KCr3NbO9 (Pmn21)

The starting structure is that of KTi3NbO9 (Pmn21), with Ti replaced by Cr.

Method
VASP relaxed the atoms and the lattice in PBE+U, with PBE PAW potentials (O, K_sv, Cr_pv, Nb_pv), a 520 eV cutoff, Gaussian smearing of 0.05 eV, U = 3.7 eV on Cr d and 6×4×2 k-points along the computed cell's own vectors. r2SCAN was run once at that geometry, with no U, from the same starting spins. Its potential for Cr has the 3p shell in the core. The spins are collinear and spin–orbit coupling is left out, so no moment has an orbital part. An atom's moment is the part within a sphere round it, so the atoms' moments needn't add up to the cell's. In a test, such moments on V to Ni lay typically 0.2 to 0.4 μB from measured ordered moments. In a test, a search of spin orders like the one below ended with antiparallel spins for three in four known antiferromagnets, and with parallel ones for seven in eight ferromagnets.

Computing times, on virtual CPUs of a shared server
Method | k-points | Work | Runs | Total CPU time
PBE+U (VASP) | 6×4×2 | 1 cell of 28 atoms, relaxed | 7 | 8.4 h
r2SCAN (VASP) | 6×4×2 | 1 cell of 28 atoms, fixed geometry | 1 | 2.8 h
A total includes any relaxation, mostly from another method's geometry, and further runs for band edges, spin states, other properties or references, whose cells and meshes can differ.

The PBE+U formation energy is against the pure elements, each relaxed by the same method but with no U on Cr. It includes the fitted corrections of Wang et al. (2021) that the Materials Project uses: −0.687 eV for each O and −1.999 eV for each Cr. In a test on known compounds, such values lay typically 0.05 eV per atom from measured enthalpies, and over 0.18 in one case of ten. It doesn't show whether the crystal is stable against other compounds.

Structure
The crystal is orthorhombic, Pmn21 (No. 31), with a = 3.918 Å, b = 6.231 Å, c = 14.785 Å. These and the sites are of the conventional cell, and the computed one has 28 atoms.

Element | Site | Position | Spin moment in PBE+U (μB) | Spin moment in r2SCAN (μB)
O | 2a | 0, 0.6414, 0.9917 | −0.05 | −0.01
O | 2a | 0, 0.6447, 0.5139 | −0.05 | −0.02
O | 2a | 0, 0.8495, 0.2466 | −0.02 | −0.01
O | 2a | 0, 0.0686, 0.4165 | −0.08 | −0.06
O | 2a | 0, 0.0610, 0.0845 | −0.30 | −0.31
O | 2a | 0, 0.4643, 0.3549 | −0.03 | −0.01
O | 2a | 0, 0.4754, 0.1457 | −0.22 | −0.15
O | 2a | 0, 0.2419, 0.9071 | −0.03 | −0.01
O | 2a | 0, 0.2425, 0.5934 | −0.15 | −0.13
K | 2a | 0, 0.7432, 0.7518 | 0.00 | 0.00
Cr | 2a | 0, 0.3266, 0.4708 | 2.20 | 2.12
Cr | 2a | 0, 0.3198, 0.0378 | 2.22 | 2.08
Cr | 2a | 0, 0.7650, 0.1172 | 2.44 | 2.37
Nb | 2a | 0, 0.7749, 0.3680 | 0.07 | 0.09

Results
Net spin moment of the 28-atom cell: PBE+U gives 12.00 μB, r2SCAN gives 12.00 μB
Formation energy: PBE+U gives −2.283 eV/atom
Volume: PBE+U gives 12.89 Å³ per atom

In PBE+U the state given has parallel spins, and a gap at the computed k-points. Its spins started with sizes of 4 μB on Cr and 0.6 μB on Nb. The crystal was first relaxed from a start with parallel spins, and two other patterns of signs were then tried at that geometry. The first state is the one given. The nearest other had antiparallel spins that don't cancel, with a net moment of 4.00 μB for this cell, and lay 28 meV per atom of Cr above it. An order that wasn't tried may lie lower. The relaxation kept the symmetry of the atoms and their starting spins. Any distortions of under 0.02 Å were then averaged out.